Relaxed structures: BeZnO2

In BeZnO2, every O atom was replaced by S or Se. Each began in the structure of BeZnO2, and the atoms and the lattice relaxed within its symmetry.

BeZnO2 (I-42d), relaxed in r2SCAN-L (VASP):
{"group": "I-42d", "cell": {"a": 4.275, "c": 7.943}, "sites": [["Be", "4b", 0, 0, 0.5], ["O", "8d", 0.1863, 0.75, 0.625], ["Zn", "4a", 0, 0, 0]]}

BeZnS2 (I-42d), relaxed in r2SCAN-L (VASP):
{"group": "I-42d", "cell": {"a": 5.155, "c": 10.116}, "sites": [["Be", "4b", 0, 0, 0.5], ["S", "8d", 0.2148, 0.75, 0.625], ["Zn", "4a", 0, 0, 0]]}
